Magnetic moments of Sr2HfCrO6 (C2/m)

The starting structure is Materials Project mp-1095039.

Method
VASP relaxed the atoms and the lattice in PBE+U, with PBE PAW potentials (O, Cr_pv, Sr_sv, Hf_pv), a 520 eV cutoff, Gaussian smearing of 0.05 eV, U = 3.7 eV on Cr d and 5×5×3 k-points along the computed cell's own vectors. r2SCAN was run once at that geometry, with no U, from the same starting spins. Its potential for Cr has the 3p shell in the core. The spins are collinear and spin–orbit coupling is left out, so no moment has an orbital part. An atom's moment is the part within a sphere round it, so the atoms' moments needn't add up to the cell's. In a test, such moments on V to Ni lay typically 0.2 to 0.4 μB from measured ordered moments. In a test, a search of spin orders like the one below ended with antiparallel spins for three in four known antiferromagnets, and with parallel ones for seven in eight ferromagnets.

Computing times, on virtual CPUs of a shared server
Method | k-points | Work | Runs | Total CPU time
PBE+U (VASP) | 5×5×3 | 1 cell of 20 atoms, relaxed | 16 | 8.2 h
r2SCAN (VASP) | 5×5×3 | 1 cell of 20 atoms, fixed geometry | 1 | 7.5 h
A total includes any relaxation, mostly from another method's geometry, and further runs for band edges, spin states, other properties or references, whose cells and meshes can differ.

The PBE+U formation energy is against the pure elements, each relaxed by the same method but with no U on Cr. It includes the fitted corrections of Wang et al. (2021) that the Materials Project uses: −0.687 eV for each O and −1.999 eV for each Cr. In a test on known compounds, such values lay typically 0.05 eV per atom from measured enthalpies, and over 0.18 in one case of ten. It doesn't show whether the crystal is stable against other compounds.

Structure
The crystal is monoclinic, C2/m (No. 12), with a = 9.747 Å, b = 5.653 Å, c = 5.688 Å, β = 125.6°. These and the sites are of the conventional cell, and the computed one has 20 atoms.

Element | Site | Position | Spin moment in PBE+U (μB) | Spin moment in r2SCAN (μB)
O | 4i | 0.2403, 0, 0.2858 | −0.03 | −0.04
O | 8j | 0.4763, 0.2568, 0.2197 | −0.01 | −0.02
Cr | 2a | 0, 0, 0 | 2.06 | 2.05
Sr | 4i | 0.7495, 0, 0.2476 | 0.00 | 0.00
Hf | 2d | 0, 1/2, 1/2 | −0.01 | 0.01

Results
Property | Method and value
Net spin moment of the 20-atom cell | PBE+U gives 4.00 μB, r2SCAN gives 4.00 μB
Formation energy | PBE+U gives −3.205 eV/atom
Volume | PBE+U gives 12.74 Å³ per atom

In PBE+U the state given has parallel spins, and a gap at the computed k-points. Its spins started with sizes of 4 μB on Cr. The crystal was first relaxed from a start with parallel spins, and one other pattern of signs was then tried at that geometry. The first state is the one given. The other had antiparallel spins that cancel, and lay 131 meV per atom of Cr above it. An order that wasn't tried may lie lower. The relaxation kept the symmetry of the atoms and their starting spins. Any distortions of under 0.02 Å were then averaged out.